Relaxed structures: Na2S

Biaxial strain was applied to Na2S in the (001) plane. Positive strain is tensile. The atoms and the rest of the lattice relaxed, so that the only stress is the imposed one.

Na2S (Fm-3m), relaxed in vdW-DF (SIESTA):
{"group": "Fm-3m", "cell": {"a": 6.645}, "sites": [["Na", "8c", 0.25, 0.25, 0.25], ["S", "4a", 0, 0, 0]]}

Na2S (Fm-3m), -2% biaxial strain in the (001) plane, relaxed in vdW-DF (SIESTA):
{"group": "I4/mmm", "cell": {"a": 4.605, "c": 6.72}, "sites": [["Na", "4d", 0, 0.5, 0.25], ["S", "2a", 0, 0, 0]]}

Na2S (Fm-3m), -1% biaxial strain in the (001) plane, relaxed in vdW-DF (SIESTA):
{"group": "I4/mmm", "cell": {"a": 4.652, "c": 6.681}, "sites": [["Na", "4d", 0, 0.5, 0.25], ["S", "2a", 0, 0, 0]]}

Na2S (Fm-3m), +1% biaxial strain in the (001) plane, relaxed in vdW-DF (SIESTA):
{"group": "I4/mmm", "cell": {"a": 4.746, "c": 6.609}, "sites": [["Na", "4d", 0, 0.5, 0.25], ["S", "2a", 0, 0, 0]]}

Na2S (Fm-3m), +2% biaxial strain in the (001) plane, relaxed in vdW-DF (SIESTA):
{"group": "I4/mmm", "cell": {"a": 4.793, "c": 6.575}, "sites": [["Na", "4d", 0, 0.5, 0.25], ["S", "2a", 0, 0, 0]]}

Na2S (Fm-3m), +2% biaxial strain in the (001) plane, other dimensions held, relaxed in vdW-DF (SIESTA):
{"group": "I4/mmm", "cell": {"a": 4.793, "c": 6.645}, "sites": [["Na", "4d", 0, 0.5, 0.25], ["S", "2a", 0, 0, 0]]}
